Relaxed structures: Ga2TeS

Sheets with different numbers of (0001) layers were taken from layered Ga2TeS, stacked as in the bulk. Each sheet stands free in vacuum, and its atoms and in-plane lattice relaxed.

Ga2TeS (P63mc), relaxed in rVV10 (our DFT code):
{"group": "P6_3mc", "cell": {"a": 3.932, "c": 16.157}, "sites": [["Ga", "2b", "1/3", "2/3", 0.1672], ["Ga", "2b", "1/3", "2/3", 0.3205], ["S", "2b", "1/3", "2/3", 0.6071], ["Te", "2b", "1/3", "2/3", 0.9052]]}

Ga2TeS (P63mc), relaxed in LDA (GPAW):
{"group": "P6_3mc", "cell": {"a": 3.804, "c": 15.796}, "sites": [["Ga", "2b", "1/3", "2/3", 0.1677], ["Ga", "2b", "1/3", "2/3", 0.3203], ["S", "2b", "1/3", "2/3", 0.6059], ["Te", "2b", "1/3", "2/3", 0.9061]]}

A sheet of Ga2TeS (P63mc), 1 layer, relaxed in r2SCAN+D3(BJ) (our DFT code):
4
Lattice="3.8388 0 0 -1.9194 3.3245 0 0 0 17.8161" pbc="T T F"
S 1.919 1.108 6.541
Ga 0 2.216 7.491
Ga 0 2.216 9.921
Te 1.919 1.108 11.28

A sheet of Ga2TeS (P63mc), 1 layer, relaxed in rVV10 (our DFT code):
4
Lattice="3.9168 0 0 -1.9584 3.3921 0 0 0 17.8161" pbc="T T F"
S 1.958 1.131 6.5
Ga 0 2.261 7.465
Ga 0 2.261 9.942
Te 1.958 1.131 11.327

A sheet of Ga2TeS (P63mc), 1 layer, relaxed in LDA (GPAW):
4
Lattice="3.7915 0 0 -1.8958 3.2836 0 0 0 17.8161" pbc="T T F"
S 1.896 1.095 6.534
Ga 0 2.189 7.506
Ga 0 2.189 9.915
Te 1.896 1.095 11.279

A sheet of Ga2TeS (P63mc), 2 layers, relaxed in r2SCAN+D3(BJ) (our DFT code):
8
Lattice="3.8394 0 0 -1.9197 3.325 0 0 0 25.8943" pbc="T T F"
S 1.92 1.108 6.519
Ga 0 2.217 7.467
Ga 0 2.217 9.897
Te 1.92 1.108 11.254
S 0 2.217 14.647
Ga 1.92 1.108 15.593
Ga 1.92 1.108 18.021
Te 0 2.217 19.38

A sheet of Ga2TeS (P63mc), 2 layers, relaxed in rVV10 (our DFT code):
8
Lattice="3.9221 0 0 -1.961 3.3966 0 0 0 25.8943" pbc="T T F"
S 1.961 1.132 6.49
Ga 0 2.264 7.45
Ga 0 2.264 9.928
Te 1.961 1.132 11.309
S 0 2.264 14.594
Ga 1.961 1.132 15.557
Ga 1.961 1.132 18.034
Te 0 2.264 19.417

A sheet of Ga2TeS (P63mc), 2 layers, relaxed in LDA (GPAW):
8
Lattice="3.7961 0 0 -1.8981 3.2875 0 0 0 25.8943" pbc="T T F"
S 1.898 1.096 6.614
Ga 0 2.192 7.58
Ga 0 2.192 9.991
Te 1.898 1.096 11.355
S 0 2.192 14.534
Ga 1.898 1.096 15.507
Ga 1.898 1.096 17.918
Te 0 2.192 19.28

A sheet of Ga2TeS (P63mc), 4 layers, relaxed in r2SCAN+D3(BJ) (our DFT code):
16
Lattice="3.8397 0 0 -1.9199 3.3253 0 0 0 42.0507" pbc="T T F"
S 1.92 1.108 6.485
Ga 0 2.217 7.433
Ga 0 2.217 9.863
Te 1.92 1.108 11.221
S 0 2.217 14.61
Ga 1.92 1.108 15.556
Ga 1.92 1.108 17.983
Te 0 2.217 19.338
S 1.92 1.108 22.72
Ga 0 2.217 23.665
Ga 0 2.217 26.093
Te 1.92 1.108 27.447
S 0 2.217 30.836
Ga 1.92 1.108 31.782
Ga 1.92 1.108 34.21
Te 0 2.217 35.568

A sheet of Ga2TeS (P63mc), 4 layers, relaxed in rVV10 (our DFT code):
16
Lattice="3.9247 0 0 -1.9623 3.3989 0 0 0 42.0507" pbc="T T F"
S 1.962 1.133 6.461
Ga 0 2.266 7.418
Ga 0 2.266 9.897
Te 1.962 1.133 11.289
S 0 2.266 14.573
Ga 1.962 1.133 15.542
Ga 1.962 1.133 18.019
Te 0 2.266 19.394
S 1.962 1.133 22.671
Ga 0 2.266 23.638
Ga 0 2.266 26.115
Te 1.962 1.133 27.492
S 0 2.266 30.767
Ga 1.962 1.133 31.731
Ga 1.962 1.133 34.21
Te 0 2.266 35.592

A sheet of Ga2TeS (P63mc), 4 layers, relaxed in LDA (GPAW):
16
Lattice="3.7987 0 0 -1.8993 3.2898 0 0 0 42.0507" pbc="T T F"
S 1.899 1.097 6.766
Ga 0 2.193 7.73
Ga 0 2.193 10.141
Te 1.899 1.097 11.51
S 0 2.193 14.691
Ga 1.899 1.097 15.666
Ga 1.899 1.097 18.077
Te 0 2.193 19.437
S 1.899 1.097 22.614
Ga 0 2.193 23.588
Ga 0 2.193 25.999
Te 1.899 1.097 27.36
S 0 2.193 30.533
Ga 1.899 1.097 31.504
Ga 1.899 1.097 33.915
Te 0 2.193 35.277
